Monoclinic Ca2AlNbO6 from first principles

The starting structure is a calculated one from the Open Quantum Materials Database.

HSE06: hybrid DFT (our DFT code), gave the structure
r2SCAN: meta-GGA DFT (our DFT code), relaxed for itself
MACE-MPA-0: machine-learned potential, relaxed for itself
r2SCAN+D3(BJ): meta-GGA DFT (our DFT code), relaxed for itself

Computing times, on virtual CPUs of a shared Intel Xeon server
Method | k-points | One run
HSE06 (our DFT code) | 5×4×3 | 3 min on 2 CPUs
HSE06 (VASP) | 3×3×2 | not given
r2SCAN (our DFT code) | 5×4×3 | 82 s on 2 CPUs
r2SCAN+D3(BJ) (our DFT code) | 5×4×3 | 56 s on 1 CPU
HISS (our DFT code) | 3×2×2 | 2 min on 1 CPU
MACE-MPA-0 | n/a | under 1 s on 1 CPU
One run is the wall time to compute the 20-atom cell from scratch, at fixed geometry with those k-points, plus any analysis of its bands, orbitals and charges, which differs between methods. Semilocal runs correct the energies, forces and stresses of HSE06 (VASP) for a coarse k-mesh, and a single run's time leaves them out.

data_Ca2AlNbO6
_symmetry_space_group_name_H-M 'P21/c'
_symmetry_Int_Tables_number 14
_cell_length_a 5.354
_cell_length_b 5.416
_cell_length_c 9.287
_cell_angle_alpha 90
_cell_angle_beta 125.09
_cell_angle_gamma 90
loop_
_atom_site_label
_atom_site_fract_x
_atom_site_fract_y
_atom_site_fract_z
O1 0.8274 0.2827 0.0365
O2 0.2457 0.2898 0.4629
O3 0.6837 0.484 0.2542
Al1 0 0 0
Ca1 0.2417 0.5354 0.249
Nb1 0.5 0 0.5

Ca has 8 O at 2.36 to 2.67 Å; Nb has 6 O at 1.97 Å; Al has 6 O at 1.91 to 1.92 Å.

Band gap (eV): HSE06 gives 5.18, r2SCAN gives 4.03, r2SCAN+D3(BJ) gives 4.06
Formation energy (eV/atom): HSE06 gives −3.100, r2SCAN gives −3.288, MACE-MPA-0 gives −3.120
Volume per atom (Å³): HSE06 gives 11.02, r2SCAN gives 11.06, MACE-MPA-0 gives 11.46, r2SCAN+D3(BJ) gives 10.95
Bulk modulus (GPa): MACE-MPA-0 gives 169
Harmonic-mean electron mass (m_e): r2SCAN gives 1.470, r2SCAN+D3(BJ) gives 1.462
Shear modulus (GPa): MACE-MPA-0 gives 96

In HSE06 the gap is indirect; the conduction edge is mainly Nb d.

At 0 K, PBEsol in our DFT code finds no imaginary vibration at the zone centre.